Relaxed structures from a DFT study of interstitial Mn in ZrO2 (Pca21)

They can include metastable forms and reference structures, such as a clean host or a free molecule. Learned potentials proposed many of the starting structures, and made any amorphous part.

A periodic cell (MnO64Zr32, charge +4, net moment 3 μB), relaxed in HSE06:
97
Lattice="10.5722 0 0 5.2861 -10.1442 0 5.2861 0 -10.1948" pbc="T T T"
Zr 18.729 -6.151 -10.179
Zr 13.302 -6.04 -10.174
Zr 10.751 -3.82 -10.184
Zr 10.728 -8.931 -10.13
Zr 8.022 -1.415 -10.145
Zr 13.515 -1.252 -10.13
Zr 16.662 -8.891 -10.027
Mn 13.938 -8.782 -10.025
O 15.091 -9.925 -9.09
O 12.629 -9.8 -9.147
O 12.02 -5.166 -8.87
O 17.34 -5.139 -8.88
O 14.677 -4.976 -8.904
O 9.401 -4.847 -8.88
O 15.1 -0.073 -8.908
O 17.778 -10.119 -8.823
O 13.928 -7.471 -8.661
O 6.215 -2.626 -8.639
O 8.732 -7.326 -8.528
O 11.386 -2.725 -8.476
O 14.061 -2.354 -8.409
O 8.727 -2.176 -8.402
O 11.322 -7.856 -8.323
O 16.762 -7.79 -8.293
Zr 10.368 -6.257 -7.616
Zr 15.722 -6.223 -7.602
Zr 13.021 -3.855 -7.566
Zr 7.8 -3.845 -7.614
Zr 10.458 -1.179 -7.602
Zr 5.135 -1.37 -7.469
Zr 13.025 -8.72 -7.275
Zr 18.486 -8.749 -7.327
O 14.358 -10.033 -6.391
O 6.441 -0.077 -6.437
O 9.082 -10.089 -6.277
O 6.435 -5.228 -6.331
O 11.705 -5.233 -6.323
O 9.061 -4.928 -6.316
O 14.389 -4.933 -6.345
O 11.705 -0.087 -6.348
O 14.813 -7.458 -6.122
O 9.56 -7.477 -6.023
O 7.015 -2.76 -5.99
O 12.376 -2.832 -5.886
O 9.753 -2.269 -5.934
O 4.423 -2.318 -5.796
O 12.243 -7.819 -5.687
O 17.59 -7.849 -5.714
Zr 15.899 -8.958 -5.095
Zr 10.651 -3.877 -5.061
Zr 8.042 -1.226 -5.114
Zr 10.608 -9.002 -5.031
Zr 8.05 -6.222 -4.999
Zr 13.33 -6.198 -5.03
Zr 5.406 -3.908 -5.024
Zr 13.286 -1.252 -5.023
O 6.655 -0.208 -3.86
O 14.583 -9.998 -3.828
O 11.949 -5.282 -3.774
O 6.698 -5.211 -3.771
O 9.363 -4.96 -3.78
O 14.602 -4.918 -3.804
O 11.91 -0.187 -3.84
O 9.285 -9.997 -3.735
O 13.978 -7.331 -3.394
O 11.298 -2.841 -3.359
O 8.648 -2.267 -3.412
O 11.248 -7.992 -3.265
O 5.965 -7.931 -3.287
O 8.66 -7.325 -3.301
O 6 -2.84 -3.285
O 3.354 -2.232 -3.281
Zr 7.665 -8.995 -2.656
Zr 13.061 -9.004 -2.614
Zr 13.01 -3.9 -2.572
Zr 5.1 -6.265 -2.511
Zr 10.427 -6.324 -2.528
Zr 7.775 -3.847 -2.52
Zr 5.117 -1.2 -2.502
Zr 10.382 -1.183 -2.537
O 9.15 -4.968 -1.262
O 3.852 -4.854 -1.267
O 1.078 -0.136 -1.267
O 8.868 -9.992 -1.208
O 14.373 -9.968 -1.235
O 11.74 -5.285 -1.228
O 6.49 -5.22 -1.238
O 6.521 -0.187 -1.249
O 12.638 -7.786 -0.913
O 12.428 -2.912 -0.859
O 9.814 -2.302 -0.859
O 7.214 -2.855 -0.759
O 4.512 -2.195 -0.755
O 7.32 -7.89 -0.747
O 4.65 -7.227 -0.742
O 9.856 -7.585 -0.624
Zr 10.741 -3.9 -0.006

A periodic cell (MnO64Zr32, charge +3, net moment 2 μB), relaxed in HSE06:
97
Lattice="10.5722 0 0 5.2861 -10.1442 0 5.2861 0 -10.1948" pbc="T T T"
Zr 18.707 -6.199 -10.18
Zr 10.741 -3.845 -10.184
Zr 8.078 -1.35 -10.155
Zr 13.472 -1.226 -10.173
Zr 10.741 -8.925 -10.123
Zr 16.419 -8.934 -10.144
Mn 13.893 -8.727 -9.986
O 12.55 -9.836 -9.123
O 14.998 -9.965 -8.993
O 20.222 -10.096 -8.863
O 12.013 -5.195 -8.896
O 17.32 -5.17 -8.897
O 9.381 -4.862 -8.898
O 14.666 -4.946 -8.91
O 12.312 -0.063 -8.88
O 13.887 -7.426 -8.616
O 8.7 -7.298 -8.455
O 6.129 -2.692 -8.539
O 16.711 -7.843 -8.391
O 11.337 -2.806 -8.427
O 13.99 -2.289 -8.382
O 8.693 -2.193 -8.398
O 11.291 -7.884 -8.284
Zr 15.727 -6.254 -7.652
Zr 10.379 -6.249 -7.617
Zr 7.787 -3.869 -7.628
Zr 13.026 -3.874 -7.592
Zr 10.452 -1.192 -7.62
Zr 18.432 -8.877 -7.51
Zr 5.086 -1.316 -7.492
Zr 13.044 -8.765 -7.282
O 14.377 -10.045 -6.365
O 6.447 -5.262 -6.362
O 14.418 -4.926 -6.355
O 6.442 -0.101 -6.433
O 11.726 -0.146 -6.355
O 9.073 -10.036 -6.278
O 11.746 -5.251 -6.335
O 9.081 -4.911 -6.337
O 14.878 -7.451 -6.104
O 9.714 -7.356 -5.892
O 7.097 -2.829 -5.916
O 9.794 -2.256 -5.882
O 17.662 -7.901 -5.814
O 12.436 -2.872 -5.849
O 4.479 -2.268 -5.786
O 12.334 -7.876 -5.645
Zr 15.95 -8.966 -5.117
Zr 8.064 -6.257 -5.055
Zr 5.428 -3.926 -5.064
Zr 10.678 -3.888 -5.066
Zr 8.059 -1.236 -5.094
Zr 10.623 -8.978 -5.03
Zr 13.353 -6.195 -5.039
Zr 13.299 -1.24 -5.034
O 6.67 -0.203 -3.858
O 14.608 -9.977 -3.825
O 11.963 -5.278 -3.786
O 6.696 -5.226 -3.804
O 9.349 -4.937 -3.8
O 14.617 -4.906 -3.811
O 11.931 -0.184 -3.837
O 9.297 -9.994 -3.745
O 5.982 -7.92 -3.333
O 8.648 -7.309 -3.302
O 13.97 -7.298 -3.348
O 5.999 -2.852 -3.295
O 11.288 -2.855 -3.32
O 3.347 -2.219 -3.261
O 8.642 -2.225 -3.342
O 11.247 -7.996 -3.216
Zr 7.688 -8.98 -2.639
Zr 13.075 -8.992 -2.603
Zr 7.765 -3.857 -2.552
Zr 13.017 -3.902 -2.557
Zr 5.107 -6.264 -2.522
Zr 10.406 -6.304 -2.532
Zr 5.125 -1.21 -2.538
Zr 10.397 -1.171 -2.531
O 6.495 -5.212 -1.267
O 3.852 -4.874 -1.27
O 9.162 -4.893 -1.285
O 6.543 -0.213 -1.282
O 1.135 -0.137 -1.268
O 14.411 -9.958 -1.245
O 8.971 -9.921 -1.198
O 11.756 -5.281 -1.244
O 12.629 -7.864 -0.84
O 7.266 -7.849 -0.781
O 12.468 -2.906 -0.801
O 4.553 -2.179 -0.751
O 9.854 -2.244 -0.794
O 4.644 -7.234 -0.727
O 7.225 -2.872 -0.741
O 9.812 -7.41 -0.646
Zr 8.046 -6.041 -0.029
Zr 10.748 -3.89 -0.006

A periodic cell (MnO64Zr32, charge +2, net moment 1 μB), relaxed in HSE06:
97
Lattice="10.5722 0 0 5.2861 -10.1442 0 5.2861 0 -10.1948" pbc="T T T"
Zr 16.308 -8.956 -10.171
Zr 10.717 -8.934 -10.161
Zr 8.113 -1.296 -10.193
Zr 13.446 -1.215 -10.192
Mn 13.8 -8.718 -9.956
O 12.4 -9.962 -9.094
O 14.906 -9.972 -8.959
O 20.124 -10.052 -8.875
O 12.008 -5.21 -8.915
O 17.309 -5.191 -8.914
O 9.374 -4.875 -8.916
O 14.659 -4.904 -8.925
O 12.215 -0.11 -8.903
O 13.881 -7.347 -8.525
O 6.083 -2.744 -8.49
O 16.664 -7.878 -8.401
O 8.673 -7.286 -8.437
O 11.316 -2.828 -8.422
O 13.956 -2.254 -8.384
O 8.677 -2.2 -8.415
O 11.263 -7.901 -8.331
Zr 15.711 -6.256 -7.667
Zr 18.405 -8.91 -7.572
Zr 10.392 -6.251 -7.635
Zr 7.781 -3.871 -7.644
Zr 13.029 -3.879 -7.616
Zr 10.444 -1.191 -7.63
Zr 5.071 -1.287 -7.533
Zr 13.026 -8.862 -7.425
O 14.39 -10.009 -6.356
O 6.464 -5.259 -6.38
O 11.758 -5.246 -6.356
O 9.099 -4.901 -6.358
O 14.418 -4.912 -6.376
O 11.744 -0.155 -6.368
O 6.443 -0.139 -6.423
O 9.089 -10.009 -6.309
O 15.022 -7.355 -5.987
O 9.781 -7.311 -5.867
O 12.455 -2.866 -5.853
O 7.142 -2.848 -5.892
O 9.817 -2.236 -5.873
O 7.159 -7.927 -5.824
O 4.505 -2.25 -5.813
O 12.404 -7.904 -5.726
Zr 10.667 -8.961 -5.062
Zr 15.978 -8.952 -5.12
Zr 8.077 -6.259 -5.082
Zr 13.367 -6.223 -5.075
Zr 5.44 -3.922 -5.088
Zr 10.7 -3.89 -5.085
Zr 8.074 -1.219 -5.097
Zr 13.321 -1.219 -5.06
O 6.695 -0.184 -3.858
O 9.325 -9.981 -3.779
O 14.632 -9.971 -3.822
O 11.98 -5.269 -3.807
O 6.709 -5.228 -3.824
O 9.36 -4.923 -3.816
O 14.634 -4.905 -3.827
O 11.965 -0.176 -3.843
O 5.995 -7.924 -3.333
O 8.652 -7.291 -3.303
O 13.957 -7.285 -3.331
O 11.29 -2.857 -3.318
O 6.006 -2.849 -3.312
O 3.353 -2.21 -3.279
O 8.646 -2.21 -3.327
O 11.263 -7.975 -3.249
Zr 7.717 -8.968 -2.629
Zr 13.074 -8.976 -2.595
Zr 7.765 -3.86 -2.566
Zr 13.031 -3.897 -2.567
Zr 5.13 -1.2 -2.557
Zr 5.114 -6.261 -2.54
Zr 10.404 -6.29 -2.543
Zr 10.411 -1.171 -2.543
O 14.419 -9.947 -1.252
O 11.762 -5.269 -1.262
O 6.497 -5.212 -1.281
O 3.849 -4.88 -1.281
O 9.163 -4.88 -1.296
O 6.542 -0.211 -1.294
O 1.162 -0.134 -1.293
O 9.044 -9.923 -1.221
O 12.571 -7.887 -0.819
O 7.199 -7.839 -0.803
O 12.485 -2.888 -0.794
O 4.581 -2.191 -0.77
O 9.865 -2.216 -0.779
O 9.775 -7.378 -0.662
O 4.603 -7.243 -0.745
O 7.234 -2.875 -0.746
Zr 13.402 -6.218 0.001
Zr 8.071 -6.075 -0.032
Zr 5.452 -3.859 0
Zr 10.752 -3.879 -0.015

A periodic cell (MnO64Zr32, charge +1, net moment 2 μB), relaxed in HSE06:
97
Lattice="10.5722 0 0 5.2861 -10.1442 0 5.2861 0 -10.1948" pbc="T T T"
Zr 10.701 -8.945 -10.175
Zr 16.229 -8.945 -10.168
Zr 10.732 -3.857 -10.193
Zr 8.081 -1.266 -10.161
Mn 13.78 -8.671 -9.975
O 14.711 -9.987 -8.912
O 19.966 -9.971 -8.904
O 12.008 -5.216 -8.921
O 17.299 -5.241 -8.929
O 9.376 -4.894 -8.925
O 14.648 -4.893 -8.928
O 6.742 -0.197 -8.892
O 12.089 -0.16 -8.901
O 13.872 -7.344 -8.502
O 11.263 -7.952 -8.375
O 16.623 -7.92 -8.38
O 8.656 -7.274 -8.412
O 6.024 -2.869 -8.4
O 11.303 -2.843 -8.399
O 8.667 -2.234 -8.398
O 13.954 -2.21 -8.387
Zr 15.698 -6.258 -7.667
Zr 18.383 -8.943 -7.607
Zr 10.406 -6.264 -7.644
Zr 7.768 -3.9 -7.643
Zr 13.047 -3.862 -7.631
Zr 5.13 -1.199 -7.644
Zr 10.424 -1.19 -7.627
Zr 13 -8.983 -7.524
O 6.472 -5.264 -6.387
O 11.769 -5.242 -6.373
O 9.123 -4.91 -6.373
O 14.418 -4.912 -6.389
O 11.768 -0.17 -6.371
O 9.131 -9.987 -6.346
O 14.407 -10.001 -6.341
O 6.466 -0.175 -6.339
O 9.83 -7.292 -5.861
O 15.097 -7.312 -5.93
O 7.206 -7.948 -5.822
O 12.455 -7.919 -5.802
O 7.21 -2.883 -5.841
O 12.492 -2.868 -5.842
O 4.561 -2.221 -5.847
O 9.851 -2.219 -5.849
Zr 16.005 -8.956 -5.12
Zr 10.711 -8.949 -5.066
Zr 8.092 -6.261 -5.097
Zr 13.377 -6.246 -5.1
Zr 5.444 -3.891 -5.114
Zr 10.724 -3.893 -5.093
Zr 8.087 -1.211 -5.075
Zr 13.38 -1.207 -5.092
O 9.356 -9.971 -3.787
O 14.661 -9.968 -3.815
O 6.721 -5.231 -3.831
O 12.011 -5.248 -3.828
O 9.366 -4.904 -3.828
O 14.656 -4.896 -3.836
O 6.725 -0.169 -3.821
O 11.998 -0.182 -3.837
O 6.003 -7.923 -3.339
O 11.297 -7.942 -3.28
O 8.665 -7.281 -3.315
O 13.961 -7.276 -3.328
O 11.293 -2.863 -3.298
O 6.011 -2.838 -3.312
O 3.368 -2.204 -3.29
O 8.66 -2.19 -3.285
Zr 7.73 -8.95 -2.632
Zr 13.082 -8.96 -2.579
Zr 5.128 -6.251 -2.555
Zr 7.761 -3.858 -2.577
Zr 13.048 -3.891 -2.57
Zr 10.417 -6.268 -2.543
Zr 5.134 -1.195 -2.547
Zr 10.428 -1.173 -2.538
O 14.425 -9.952 -1.265
O 6.495 -5.195 -1.29
O 11.787 -5.24 -1.28
O 3.858 -4.876 -1.285
O 9.161 -4.823 -1.301
O 6.53 -0.196 -1.286
O 1.191 -0.115 -1.271
O 9.06 -9.909 -1.212
O 12.55 -7.899 -0.797
O 7.164 -7.804 -0.848
O 4.582 -7.256 -0.757
O 1.918 -2.874 -0.768
O 4.572 -2.18 -0.755
O 9.848 -7.244 -0.731
O 7.223 -2.865 -0.743
O 9.885 -2.176 -0.728
Zr 13.4 -6.225 -0.008
Zr 8.087 -6.076 -0.043
Zr 10.75 -3.876 -0.008
Zr 8.122 -1.198 -0.002

A periodic cell (MnO64Zr32, net moment 1 μB), relaxed in HSE06:
97
Lattice="10.5722 0 0 5.2861 -10.1442 0 5.2861 0 -10.1948" pbc="T T T"
Zr 16.229 -8.958 -10.175
Zr 18.708 -6.243 -10.187
Zr 16.062 -3.861 -10.183
Zr 10.715 -3.828 -10.183
Zr 10.845 -8.964 -10.12
Zr 8.06 -1.135 -10.138
Mn 13.796 -8.606 -10.025
O 14.67 -9.963 -8.921
O 19.917 -9.953 -8.905
O 17.298 -5.268 -8.92
O 11.994 -5.222 -8.908
O 9.369 -4.885 -8.913
O 14.636 -4.888 -8.92
O 12.049 -0.184 -8.901
O 6.575 -0.407 -8.795
O 13.869 -7.329 -8.516
O 16.612 -7.938 -8.372
O 8.643 -7.258 -8.371
O 11.282 -2.861 -8.367
O 8.646 -2.217 -8.363
O 13.924 -2.215 -8.377
O 11.248 -7.974 -8.327
O 5.968 -2.96 -8.32
Zr 15.693 -6.262 -7.665
Zr 12.965 -9.044 -7.619
Zr 18.38 -8.963 -7.62
Zr 10.396 -6.254 -7.629
Zr 7.755 -3.892 -7.637
Zr 13.038 -3.873 -7.618
Zr 5.076 -1.224 -7.618
Zr 10.404 -1.193 -7.625
O 14.408 -10.002 -6.363
O 6.475 -5.282 -6.37
O 11.767 -5.245 -6.358
O 9.126 -4.91 -6.365
O 14.412 -4.922 -6.377
O 11.768 -0.18 -6.375
O 9.126 -9.997 -6.341
O 6.465 -0.193 -6.309
O 15.117 -7.303 -5.914
O 7.222 -7.962 -5.814
O 12.478 -7.929 -5.814
O 9.842 -7.287 -5.844
O 7.217 -2.898 -5.806
O 12.493 -2.875 -5.827
O 4.55 -2.24 -5.795
O 9.858 -2.213 -5.828
Zr 16.006 -8.961 -5.136
Zr 10.743 -8.945 -5.068
Zr 8.095 -6.264 -5.095
Zr 13.379 -6.268 -5.087
Zr 5.447 -3.913 -5.093
Zr 10.729 -3.891 -5.079
Zr 8.084 -1.2 -5.084
Zr 13.379 -1.211 -5.079
O 9.364 -9.974 -3.799
O 14.665 -9.968 -3.828
O 6.738 -5.235 -3.811
O 12.022 -5.243 -3.812
O 9.373 -4.902 -3.82
O 14.672 -4.907 -3.81
O 6.734 -0.168 -3.805
O 11.996 -0.182 -3.841
O 6.008 -7.925 -3.35
O 11.314 -7.936 -3.275
O 8.684 -7.28 -3.317
O 13.969 -7.283 -3.306
O 11.291 -2.865 -3.283
O 6.003 -2.841 -3.286
O 3.359 -2.193 -3.262
O 8.656 -2.183 -3.274
Zr 7.743 -8.944 -2.652
Zr 13.102 -8.973 -2.563
Zr 7.761 -3.846 -2.562
Zr 5.14 -6.27 -2.517
Zr 10.429 -6.26 -2.541
Zr 13.046 -3.876 -2.527
Zr 5.13 -1.187 -2.533
Zr 10.426 -1.17 -2.534
O 14.454 -9.97 -1.284
O 6.488 -5.169 -1.275
O 11.796 -5.245 -1.265
O 3.862 -4.873 -1.264
O 9.171 -4.816 -1.297
O 6.555 -0.202 -1.282
O 1.238 -0.145 -1.288
O 9.12 -9.853 -1.241
O 7.178 -7.761 -0.904
O 12.56 -7.913 -0.78
O 4.602 -7.261 -0.721
O 9.859 -7.24 -0.723
O 1.911 -2.857 -0.734
O 7.22 -2.858 -0.72
O 9.882 -2.176 -0.714
O 4.564 -2.146 -0.733
Zr 8.088 -6.048 -0.032
Zr 8.135 -1.175 -0.004

A periodic cell (MnO64Zr32, charge -1), relaxed in HSE06:
97
Lattice="10.5722 0 0 5.2861 -10.1442 0 5.2861 0 -10.1948" pbc="T T T"
Zr 16.2 -8.961 -10.166
Zr 18.706 -6.257 -10.183
Zr 13.351 -6.113 -10.191
Zr 16.049 -3.87 -10.182
Zr 10.707 -3.825 -10.18
Zr 8.052 -1.096 -10.151
Zr 10.925 -8.961 -10.11
Mn 13.812 -8.571 -10.062
O 14.673 -9.952 -8.937
O 19.919 -9.948 -8.913
O 17.293 -5.271 -8.915
O 11.976 -5.229 -8.89
O 9.359 -4.875 -8.907
O 14.63 -4.876 -8.91
O 12.043 -0.196 -8.897
O 6.561 -0.421 -8.794
O 13.926 -7.302 -8.476
O 16.619 -7.939 -8.368
O 8.644 -7.251 -8.361
O 11.281 -2.864 -8.361
O 8.645 -2.206 -8.359
O 13.921 -2.211 -8.374
O 11.254 -7.951 -8.312
O 5.962 -2.961 -8.32
Zr 12.975 -9.022 -7.663
Zr 15.691 -6.257 -7.662
Zr 18.381 -8.966 -7.636
Zr 10.39 -6.239 -7.623
Zr 7.748 -3.883 -7.639
Zr 13.04 -3.876 -7.621
Zr 5.07 -1.219 -7.618
Zr 10.402 -1.188 -7.633
O 9.129 -9.993 -6.351
O 14.418 -9.996 -6.381
O 6.48 -5.273 -6.356
O 9.124 -4.901 -6.358
O 14.411 -4.917 -6.367
O 11.777 -0.183 -6.379
O 11.767 -5.24 -6.349
O 6.471 -0.188 -6.315
O 15.128 -7.292 -5.896
O 7.229 -7.96 -5.827
O 12.487 -7.919 -5.808
O 9.847 -7.279 -5.839
O 7.216 -2.887 -5.81
O 12.496 -2.874 -5.825
O 4.554 -2.241 -5.794
O 9.862 -2.208 -5.826
Zr 16.013 -8.959 -5.143
Zr 10.755 -8.943 -5.076
Zr 8.094 -6.267 -5.091
Zr 13.387 -6.269 -5.073
Zr 5.452 -3.911 -5.076
Zr 10.732 -3.886 -5.074
Zr 8.085 -1.186 -5.097
Zr 13.384 -1.206 -5.081
O 9.377 -9.985 -3.824
O 14.664 -9.969 -3.842
O 6.754 -5.235 -3.797
O 12.026 -5.241 -3.803
O 9.382 -4.907 -3.815
O 14.687 -4.915 -3.797
O 6.739 -0.166 -3.808
O 11.998 -0.185 -3.845
O 6.002 -7.926 -3.377
O 11.312 -7.937 -3.274
O 8.689 -7.292 -3.328
O 13.965 -7.283 -3.289
O 11.286 -2.867 -3.283
O 6.004 -2.843 -3.28
O 3.357 -2.202 -3.271
O 8.648 -2.192 -3.285
Zr 7.745 -8.952 -2.625
Zr 13.099 -8.975 -2.555
Zr 5.154 -6.287 -2.498
Zr 10.415 -6.266 -2.535
Zr 7.763 -3.851 -2.536
Zr 13.045 -3.874 -2.514
Zr 5.123 -1.18 -2.533
Zr 10.414 -1.17 -2.545
O 14.447 -9.984 -1.302
O 9.13 -9.891 -1.285
O 11.782 -5.254 -1.259
O 6.464 -5.149 -1.265
O 3.846 -4.881 -1.255
O 9.157 -4.851 -1.286
O 1.228 -0.171 -1.308
O 6.554 -0.206 -1.282
O 7.159 -7.735 -0.988
O 12.558 -7.916 -0.779
O 4.605 -7.258 -0.707
O 9.847 -7.279 -0.723
O 1.896 -2.859 -0.737
O 7.217 -2.851 -0.711
O 4.558 -2.154 -0.737
O 9.866 -2.193 -0.727
Zr 8.136 -1.161 -0.008

A periodic cell (MnO64Zr32, charge -2, net moment 1 μB), relaxed in HSE06:
97
Lattice="10.5722 0 0 5.2861 -10.1442 0 5.2861 0 -10.1948" pbc="T T T"
Zr 16.173 -8.979 -10.192
Zr 18.695 -6.263 -10.188
Zr 13.349 -6.111 -10.155
Zr 10.705 -3.834 -10.175
Zr 8.06 -1.115 -10.176
Zr 10.95 -8.963 -10.098
Mn 13.709 -8.561 -10.089
O 14.63 -9.949 -8.942
O 19.914 -9.947 -8.928
O 17.281 -5.27 -8.915
O 11.948 -5.233 -8.866
O 9.341 -4.869 -8.906
O 14.627 -4.829 -8.899
O 12.022 -0.209 -8.91
O 6.577 -0.39 -8.813
O 16.609 -7.954 -8.377
O 8.628 -7.242 -8.354
O 11.281 -2.861 -8.352
O 8.646 -2.211 -8.361
O 13.918 -2.196 -8.361
O 11.217 -7.951 -8.259
O 13.953 -7.219 -8.326
O 5.971 -2.943 -8.335
Zr 18.371 -8.968 -7.657
Zr 15.684 -6.258 -7.658
Zr 12.982 -8.976 -7.635
Zr 10.381 -6.228 -7.616
Zr 7.741 -3.883 -7.644
Zr 13.042 -3.876 -7.619
Zr 5.084 -1.204 -7.635
Zr 10.388 -1.18 -7.647
O 9.136 -9.981 -6.371
O 14.43 -9.991 -6.381
O 9.122 -4.893 -6.357
O 11.789 -0.189 -6.394
O 6.487 -5.261 -6.344
O 11.77 -5.239 -6.339
O 14.42 -4.894 -6.347
O 6.475 -0.179 -6.318
O 15.151 -7.278 -5.853
O 7.235 -7.96 -5.849
O 12.495 -7.917 -5.765
O 9.853 -7.262 -5.819
O 7.218 -2.876 -5.82
O 12.502 -2.875 -5.818
O 4.57 -2.229 -5.803
O 9.867 -2.205 -5.826
Zr 16.026 -8.963 -5.15
Zr 10.75 -8.935 -5.078
Zr 8.093 -6.271 -5.09
Zr 13.407 -6.262 -5.064
Zr 5.457 -3.905 -5.067
Zr 10.737 -3.888 -5.071
Zr 8.088 -1.183 -5.104
Zr 13.393 -1.2 -5.098
O 9.383 -9.998 -3.857
O 14.659 -9.968 -3.851
O 11.996 -0.201 -3.858
O 6.767 -5.246 -3.788
O 12.038 -5.243 -3.802
O 9.383 -4.911 -3.818
O 14.706 -4.925 -3.785
O 6.738 -0.174 -3.814
O 5.997 -7.935 -3.402
O 11.303 -7.953 -3.26
O 8.684 -7.305 -3.333
O 13.963 -7.279 -3.265
O 6.012 -2.858 -3.281
O 11.285 -2.878 -3.282
O 3.362 -2.215 -3.288
O 8.643 -2.198 -3.293
Zr 7.749 -8.969 -2.612
Zr 13.096 -8.977 -2.557
Zr 10.41 -1.173 -2.561
Zr 5.17 -6.312 -2.476
Zr 10.403 -6.272 -2.529
Zr 7.768 -3.857 -2.527
Zr 13.053 -3.883 -2.514
Zr 5.128 -1.173 -2.545
O 14.446 -9.991 -1.318
O 9.222 -9.938 -1.333
O 11.788 -5.267 -1.261
O 6.452 -5.136 -1.265
O 3.841 -4.891 -1.251
O 9.179 -4.843 -1.296
O 1.221 -0.215 -1.333
O 6.574 -0.22 -1.29
O 7.103 -7.734 -1.038
O 12.555 -7.93 -0.774
O 4.594 -7.259 -0.686
O 9.849 -7.258 -0.734
O 1.898 -2.877 -0.746
O 7.222 -2.854 -0.704
O 4.562 -2.179 -0.744
O 9.865 -2.195 -0.729
Zr 10.76 -3.877 -0.002
Zr 8.139 -1.161 -0.016

A periodic cell (MnO64Zr32, charge -3), relaxed in HSE06:
97
Lattice="10.5722 0 0 5.2861 -10.1442 0 5.2861 0 -10.1948" pbc="T T T"
Zr 18.684 -6.265 -10.192
Zr 10.799 -3.879 -10.185
Zr 16.042 -3.871 -10.192
Zr 13.399 -6.259 -10.148
O 19.907 -9.904 -9.007
O 11.999 -0.175 -9.011
O 6.751 -0.131 -9.002
O 14.667 -9.955 -8.947
O 12.089 -5.206 -8.873
O 17.335 -5.227 -8.929
O 9.41 -4.885 -8.917
O 14.725 -4.891 -8.884
O 6.055 -2.829 -8.461
O 13.915 -2.178 -8.537
O 11.298 -7.905 -8.421
O 16.559 -7.918 -8.447
O 13.951 -7.272 -8.374
O 8.643 -7.236 -8.399
O 8.649 -2.17 -8.351
O 11.315 -2.866 -8.345
Zr 13.056 -8.957 -7.672
Zr 18.31 -8.948 -7.723
Zr 7.748 -3.866 -7.651
Zr 5.091 -1.16 -7.707
Zr 10.445 -1.165 -7.684
Zr 15.721 -6.255 -7.596
Zr 10.422 -6.241 -7.63
Zr 13.134 -3.8 -7.563
O 9.092 -9.86 -6.49
O 6.567 -0.149 -6.487
O 11.776 -0.122 -6.475
O 14.486 -9.931 -6.406
O 6.527 -5.228 -6.384
O 11.764 -5.238 -6.353
O 14.366 -5.02 -6.366
O 9.135 -4.838 -6.369
O 14.991 -2.485 -6.249
O 7.192 -7.905 -5.875
O 12.49 -7.943 -5.866
O 9.817 -7.231 -5.872
O 9.911 -2.198 -5.861
O 15.152 -7.294 -5.809
O 12.522 -2.884 -5.776
O 7.17 -2.819 -5.835
Mn 5.736 -1.461 -5.278
Zr 10.675 -9.023 -5.118
Zr 16.075 -8.987 -5.141
Zr 13.356 -6.302 -5.097
Zr 8.104 -6.242 -5.125
Zr 10.77 -3.876 -5.102
Zr 8.224 -1.18 -5.108
Zr 13.675 -1.187 -5.054
Zr 5.44 -3.866 -4.918
O 6.675 -0.244 -3.944
O 11.984 -0.194 -3.87
O 14.651 -9.945 -3.848
O 9.225 -9.764 -3.754
O 6.723 -5.308 -3.799
O 11.984 -5.285 -3.816
O 9.364 -4.882 -3.824
O 14.581 -4.913 -3.775
O 11.303 -7.959 -3.276
O 5.998 -7.95 -3.277
O 13.938 -7.287 -3.261
O 8.628 -7.214 -3.27
O 11.262 -2.916 -3.255
O 8.629 -2.197 -3.286
O 3.286 -2.191 -3.154
O 5.958 -3.144 -2.909
Zr 5.114 -1.27 -2.662
Zr 7.743 -8.958 -2.568
Zr 13.038 -8.978 -2.598
Zr 10.392 -6.279 -2.566
Zr 10.449 -1.173 -2.597
Zr 5.133 -6.256 -2.539
Zr 7.791 -3.929 -2.504
Zr 13.031 -3.925 -2.529
O 6.533 -0.188 -1.369
O 9.155 -9.993 -1.278
O 14.462 -9.953 -1.345
O 11.783 -5.266 -1.271
O 3.864 -4.909 -1.255
O 1.227 -0.185 -1.315
O 6.537 -5.322 -1.217
O 9.166 -4.915 -1.238
O 12.533 -7.965 -0.757
O 9.871 -7.292 -0.755
O 9.9 -2.188 -0.79
O 7.248 -7.949 -0.711
O 4.592 -7.267 -0.737
O 1.952 -2.898 -0.727
O 7.292 -2.915 -0.678
O 4.602 -2.213 -0.645
Zr 10.737 -8.993 -0.074
Zr 8.12 -1.171 -0.084
Zr 5.481 -8.955 -0.033
Zr 2.849 -1.204 -0.02
